Computed properties of As2Se3S (Cm)

As2Se3S was derived from SbSe2 (C2/m) by replacing 25% of the Se by S in an ordered pattern, then replacing Sb by As.

We optimised the atoms and lattice with plane-wave HSE06+D3 in VASP, keeping the symmetry. For comparison we relaxed it with r2SCAN+D3(BJ) (our DFT code) and rVV10 (our DFT code).

Computing times, on virtual CPUs of a shared AMD EPYC server
Method | k-points | One run
HSE06+D3 (VASP) | 3×3×3 | not given
rVV10 (our DFT code) | 7×7×7 | 2.6 min on 2 CPUs
r2SCAN+D3(BJ) (our DFT code) | 7×7×7 | 2.5 min on 4 CPUs
One run is the wall time to compute the 12-atom cell from scratch, at fixed geometry with those k-points, plus any analysis of its bands, orbitals and charges, which differs between methods. Semilocal runs correct the energies, forces and stresses of HSE06+D3 (VASP) for a coarse k-mesh, and a single run's time leaves them out.

The formation energy's elemental references include the S8 molecule. HSE06+D3 (VASP): In tests on layered crystals, this functional mostly had a layer's own lattice within 1%, but put the layers 2 to 3% too far apart. The HSE06+D3 k-mesh is coarse, which can put its gap about 0.1 eV off.

Property | HSE06+D3 | r2SCAN+D3(BJ) | rVV10
Band gap (eV) | 1.30 | 0.92 | 0.61
Formation energy (eV/atom) | n/a | −0.097 | −0.097
Volume per atom (Å³) | 24.66 | 24.19 | 25.24
Harmonic-mean hole mass (m_e) | n/a | 0.28 | n/a

The hybrid RS-DDH in our DFT code has no result, as it needs a permittivity, and no sound one was reached. The machine-learned potential SevenNet-0+D3(BJ) has no result, as it relaxes the crystal to another structure.

The crystal is monoclinic (Cm). Its primitive cell in fractional coordinates:
a, b, c = 3.796, 7.888, 10.401 Å; α, β, γ = 82.31°, 100.52°, 103.92°
S 0.8123 0.4908 0.1339
S 0.3015 0.9732 0.6298
Se 0.1626 0.4709 0.8544
Se 0.708 0.0666 0.3494
Se 0.6041 0.6365 0.5717
Se 0.421 0.4049 0.437
Se 0.5255 0.1109 0.9401
Se 0.4624 0.8472 0.0775
As 0.8742 0.1981 0.5504
As 0.142 0.8363 0.4477
As 0.8135 0.6745 0.9525
As 0.1728 0.2901 0.0556